Relaxed structures: Ta2TiSiC4

The Ti and Ta atoms of Ta2TiSiC4 were arranged in different patterns on the sites that they share. All patterns used one cell of 16 atoms with 6 of these sites, and the atoms and the lattice relaxed.

Ta2TiSiC4 (P3m1), P3m1 order with 40% unlike pairs, relaxed in r2SCAN:
{"group": "P3m1", "cell": {"a": 3.289, "c": 11.044}, "sites": [["C", "1a", 0, 0, 0.5011], ["C", "1a", 0, 0, 0.9873], ["C", "1b", "1/3", "2/3", 0.7627], ["C", "1c", "2/3", "1/3", 0.2442], ["Si", "1a", 0, 0, 0.8124], ["Ta", "1b", "1/3", "2/3", 0.5656], ["Ta", "1c", "2/3", "1/3", 0.0631], ["Ti", "1a", 0, 0, 0.3116]]}

Ta2TiSiC4 (P3m1), P3m1 order with 40% unlike pairs, relaxed in PBEsol:
{"group": "P3m1", "cell": {"a": 3.271, "c": 11.008}, "sites": [["C", "1a", 0, 0, 0.4999], ["C", "1a", 0, 0, 0.9871], ["C", "1b", "1/3", "2/3", 0.2458], ["C", "1c", "2/3", "1/3", 0.7622], ["Si", "1a", 0, 0, 0.8115], ["Ta", "1b", "1/3", "2/3", 0.0641], ["Ta", "1c", "2/3", "1/3", 0.566], ["Ti", "1a", 0, 0, 0.3114]]}

Ta2TiSiC4 (P3m1), P3m1 order with 30% unlike pairs, relaxed in PBEsol:
{"group": "P3m1", "cell": {"a": 3.267, "c": 21.997}, "sites": [["C", "1a", 0, 0, 0.0078], ["C", "1a", 0, 0, 0.2513], ["C", "1a", 0, 0, 0.508], ["C", "1a", 0, 0, 0.7441], ["C", "1b", "1/3", "2/3", 0.1202], ["C", "1b", "1/3", "2/3", 0.6196], ["C", "1c", "2/3", "1/3", 0.3786], ["C", "1c", "2/3", "1/3", 0.8751], ["Si", "1a", 0, 0, 0.0951], ["Si", "1a", 0, 0, 0.5975], ["Ta", "1a", 0, 0, 0.8378], ["Ta", "1b", "1/3", "2/3", 0.2181], ["Ta", "1c", "2/3", "1/3", 0.4696], ["Ta", "1c", "2/3", "1/3", 0.9679], ["Ti", "1a", 0, 0, 0.3456], ["Ti", "1b", "1/3", "2/3", 0.7158]]}

Ta2TiSiC4 (P3m1), P3m1 order with 20% unlike pairs, relaxed in r2SCAN:
{"group": "P3m1", "cell": {"a": 3.287, "c": 22.057}, "sites": [["C", "1a", 0, 0, 0.0068], ["C", "1a", 0, 0, 0.2508], ["C", "1a", 0, 0, 0.5078], ["C", "1a", 0, 0, 0.7441], ["C", "1b", "1/3", "2/3", 0.1192], ["C", "1b", "1/3", "2/3", 0.6197], ["C", "1c", "2/3", "1/3", 0.382], ["C", "1c", "2/3", "1/3", 0.8747], ["Si", "1a", 0, 0, 0.0938], ["Si", "1a", 0, 0, 0.5948], ["Ta", "1a", 0, 0, 0.3464], ["Ta", "1a", 0, 0, 0.8375], ["Ta", "1b", "1/3", "2/3", 0.2173], ["Ta", "1c", "2/3", "1/3", 0.9675], ["Ti", "1b", "1/3", "2/3", 0.7144], ["Ti", "1c", "2/3", "1/3", 0.4753]]}

Ta2TiSiC4 (P3m1), P3m1 order with 20% unlike pairs, relaxed in PBEsol:
{"group": "P3m1", "cell": {"a": 3.269, "c": 21.985}, "sites": [["C", "1a", 0, 0, 0.0068], ["C", "1a", 0, 0, 0.2515], ["C", "1a", 0, 0, 0.5078], ["C", "1a", 0, 0, 0.7437], ["C", "1b", "1/3", "2/3", 0.1193], ["C", "1b", "1/3", "2/3", 0.6198], ["C", "1c", "2/3", "1/3", 0.3823], ["C", "1c", "2/3", "1/3", 0.8742], ["Si", "1a", 0, 0, 0.0942], ["Si", "1a", 0, 0, 0.5952], ["Ta", "1a", 0, 0, 0.3468], ["Ta", "1a", 0, 0, 0.8371], ["Ta", "1b", "1/3", "2/3", 0.217], ["Ta", "1c", "2/3", "1/3", 0.967], ["Ti", "1b", "1/3", "2/3", 0.7141], ["Ti", "1c", "2/3", "1/3", 0.4752]]}

Ta2TiSiC4 (P3m1), P3m1 order with 10% unlike pairs, relaxed in r2SCAN:
{"group": "P3m1", "cell": {"a": 3.288, "c": 22.08}, "sites": [["C", "1a", 0, 0, 0.0096], ["C", "1a", 0, 0, 0.2528], ["C", "1a", 0, 0, 0.5028], ["C", "1a", 0, 0, 0.7456], ["C", "1b", "1/3", "2/3", 0.1218], ["C", "1b", "1/3", "2/3", 0.6155], ["C", "1c", "2/3", "1/3", 0.3795], ["C", "1c", "2/3", "1/3", 0.8773], ["Si", "1a", 0, 0, 0.0967], ["Si", "1a", 0, 0, 0.5878], ["Ta", "1a", 0, 0, 0.841], ["Ta", "1b", "1/3", "2/3", 0.22], ["Ta", "1b", "1/3", "2/3", 0.7118], ["Ta", "1c", "2/3", "1/3", 0.9703], ["Ti", "1a", 0, 0, 0.3487], ["Ti", "1c", "2/3", "1/3", 0.4706]]}

Ta2TiSiC4 (P3m1), P3m1 order with 10% unlike pairs, relaxed in PBEsol:
{"group": "P3m1", "cell": {"a": 3.272, "c": 21.991}, "sites": [["C", "1a", 0, 0, 0.01], ["C", "1a", 0, 0, 0.2534], ["C", "1a", 0, 0, 0.5022], ["C", "1a", 0, 0, 0.7456], ["C", "1b", "1/3", "2/3", 0.1224], ["C", "1b", "1/3", "2/3", 0.6152], ["C", "1c", "2/3", "1/3", 0.3793], ["C", "1c", "2/3", "1/3", 0.8771], ["Si", "1a", 0, 0, 0.0974], ["Si", "1a", 0, 0, 0.5877], ["Ta", "1a", 0, 0, 0.8409], ["Ta", "1b", "1/3", "2/3", 0.2202], ["Ta", "1b", "1/3", "2/3", 0.7113], ["Ta", "1c", "2/3", "1/3", 0.9701], ["Ti", "1a", 0, 0, 0.3489], ["Ti", "1c", "2/3", "1/3", 0.4701]]}
